Crystal record: Pd5RuGe3 (Amm2)

Pd5RuGe3 was modelled from Pd5NiGe3 (Amm2; itself made from Pd2Ge by substitution) by replacing Ni by Ru.

How was it computed?
r2SCAN: meta-GGA DFT (VASP), gave the structure
PBEsol: plane-wave DFT (GPAW), relaxed for itself
PET-OMat-S: machine-learned potential, relaxed for itself

Computing times, on virtual CPUs of a shared Intel Xeon server
Method | k-points | One run
r2SCAN (VASP) | 9×6×6 | not given
r2SCAN (GPAW) | 9×6×6 | 8.4 min on 8 CPUs
PBEsol (GPAW) | 9×6×6 | 2.5 min on 8 CPUs
r2SCAN+rVV10 (VASP) | 9×6×6 | not given
PET-OMat-S | n/a | under 1 s on 1 CPU
One run is the wall time to compute the 9-atom cell from scratch, at fixed geometry with those k-points, plus any analysis of its bands, orbitals and charges, which differs between methods.

The density of states is a broadened average over interpolated bands, and can be 20% or more from the value at the Fermi level itself.

Where are the atoms?
data_Pd5RuGe3
_symmetry_space_group_name_H-M 'Amm2'
_symmetry_Int_Tables_number 38
_cell_length_a 3.67
_cell_length_b 11.357
_cell_length_c 6.505
_cell_angle_alpha 90
_cell_angle_beta 90
_cell_angle_gamma 90
loop_
_atom_site_label
_atom_site_fract_x
_atom_site_fract_y
_atom_site_fract_z
Ru1 0 0 0.7395
Ge1 0 0.3361 0.0074
Ge2 0.5 0 0.9869
Pd1 0.5 0 0.389
Pd2 0.5 0.2977 0.3028
Pd3 0 0.1315 0.1321

What does the calculation predict?
Formation energy (eV/atom): r2SCAN gives −0.409, PBEsol gives −0.448, PET-OMat-S gives −0.422
Volume per atom (Å³): r2SCAN gives 15.06, PBEsol gives 14.75, PET-OMat-S gives 15.38
Bulk modulus (GPa): PET-OMat-S gives 155
Density of states at E_F (states/eV per atom): r2SCAN gives 0.49, PBEsol gives 0.52

It has no band gap in r2SCAN, and the states at the Fermi level are mainly Pd d and Ru d.

What is known of its stability?
At 0 K, PET-OMat-S finds it unstable, with imaginary vibration in a supercell of 72 atoms (down to 31i cm⁻¹).